BaMgIn3 (I4mm)

The starting structure is a calculated one from the Alexandria database (agm005808893).

r2SCAN: meta-GGA DFT (our DFT code), gave the structure
HSE06: hybrid DFT (our DFT code), relaxed for itself

Computing times, on virtual CPUs of a shared AMD EPYC server
Method | k-points | One run
r2SCAN (our DFT code) | 9×9×9 | 70 s on 1 CPU
MS-B86bl (VASP) | 9×9×9 | not given
r2SCAN+rVV10 (our DFT code) | 9×9×9 | 35 s on 1 CPU
HSE06 (our DFT code) | 7×7×7 | 44 s on 6 CPUs
HSEsol (our DFT code) | 7×7×7 | 46 s on 6 CPUs
One run is the wall time to compute the 5-atom cell from scratch, at fixed geometry with those k-points, plus any analysis of its bands, orbitals and charges, which differs between methods.

The plasma energy is the unscreened one, from the bands' slopes on the Fermi surface, which was sampled on a fine grid of its own, and not on the k-mesh. It is not the plasmon's energy, which is shifted by transitions between bands. Among metals that have been measured, Drude fits to optical data mostly come within 10% of such values for simple and noble metals. They are up to about 40% lower for transition metals and their compounds, and lower still for strongly correlated ones. The mean over directions is a root mean square, and can be far from the value in any one direction: here the values in the basal plane and along c differ by a factor of up to 1.9. The resistivity is only the part that phonons cause in a perfect, ordered crystal, by the Boltzmann equation with harmonic phonons and no thermal expansion. In tests, half of 74 compounds measured 1.1 to 2 times r2SCAN's value, or 1.2 to 2.1 times PBEsol's, in part from their defects. A quarter measured more, carbides often several times as much, and a few about a third less than was computed. The mean over directions is the inverse of the mean conductivity, and is near a polycrystal's value. HSE06 tends to make a metal's bands too wide and its moments too large, so a GGA is often nearer to measurement.

The crystal is tetragonal (I4mm). Its primitive cell in POSCAR format:
BaMgIn3
1.0
-4.8634 0 0
0 4.8634 0
2.4317 -2.4317 -6.2703
Mg In Ba
1 3 1
Direct
0.6176 0.6176 0.2352
0.39 0.39 0.78
0.749 0.249 0.498
0.249 0.749 0.498
0.0007 0.0007 0.0014

Method | Formation energy (eV/atom) | Volume per atom (Å³) | Resistivity from phonons at 300 K (mean over directions), in μΩ cm | Drude plasma energy (mean over directions), in eV
r2SCAN | −0.453 | 29.66 | 35.2 | 4.10
HSE06 | −0.407 | 29.70 | n/a | n/a

It has no band gap in r2SCAN, and the states at the Fermi level are mainly In p. It has none in HSE06 or HSEsol either. Local-orbital rev-vdW-DF2 in the program CP2K has no result, as it failed a test of convergence.

At 0 K, r2SCAN finds no imaginary vibration in a supercell of 135 atoms.